Relaxed structures: LiAlO2

The amount of N in LiAlO2 was varied, by putting it in place of one O atom in cells of 32 and 16 atoms. In each cell the atoms and the lattice relaxed.

N substituting for O in LiAlO2 (P41212), 6.25% N, spin-polarized, relaxed in PBE (Quantum ESPRESSO):
32
Lattice="-5.2096 5.2748 0.0003 -5.209 -5.274 -0.0128 5.2168 0.0075 6.3233" pbc="T T T"
Al -4.293 0.962 0.004
O -9.346 -0.894 0.094
O -4.108 -0.802 0.126
O -3.701 1.802 1.447
N -3.756 -3.495 1.469
Al -3.529 -1.653 1.573
Li -6.733 1.71 1.616
Li -1.622 1.661 1.582
Al -3.523 3.578 1.568
O -6.958 -1.53 1.698
O -1.747 -1.534 1.712
O 0.858 -1.121 3.027
O -4.362 -1.037 3.012
Al -6.137 -0.915 3.146
Li -4.234 0.987 3.149
Al -0.909 -0.929 3.16
Li 1.033 0.902 3.226
O -1.071 0.843 3.301
O -6.307 0.858 3.299
O -1.497 -1.783 4.597
O -1.519 3.483 4.584
Al -1.687 -3.554 4.73
Li -3.583 -1.667 4.708
Al -1.677 1.709 4.727
Li 1.625 -1.68 4.755
O -3.446 1.517 4.849
O 1.754 1.574 4.89
O -0.864 -4.201 6.16
O -0.853 1.129 6.189
Li -0.956 -0.955 6.311
Al -4.3 0.889 6.271
Li -0.982 4.286 6.301

N substituting for O in LiAlO2 (P41212), 12.5% N, spin-polarized, relaxed in PBE (Quantum ESPRESSO):
16
Lattice="5.2039 0.0026 0.0145 0.0028 5.3262 0.0108 0.0174 0.013 6.3343" pbc="T T T"
O 1.09 4.482 0.113
N 1.448 1.821 1.495
Li 3.698 1.728 1.646
Al 1.684 3.667 1.581
O 3.468 3.788 1.73
O 0.858 4.252 3.041
Li 1.036 0.917 3.229
Al 4.29 4.401 3.187
O 4.123 0.85 3.336
O 3.711 3.511 4.61
Al 3.528 1.738 4.754
Li 1.618 3.62 4.755
O 1.761 1.568 4.888
O 4.339 1.115 6.208
Al 0.914 0.937 6.306
Li 4.243 4.351 6.33
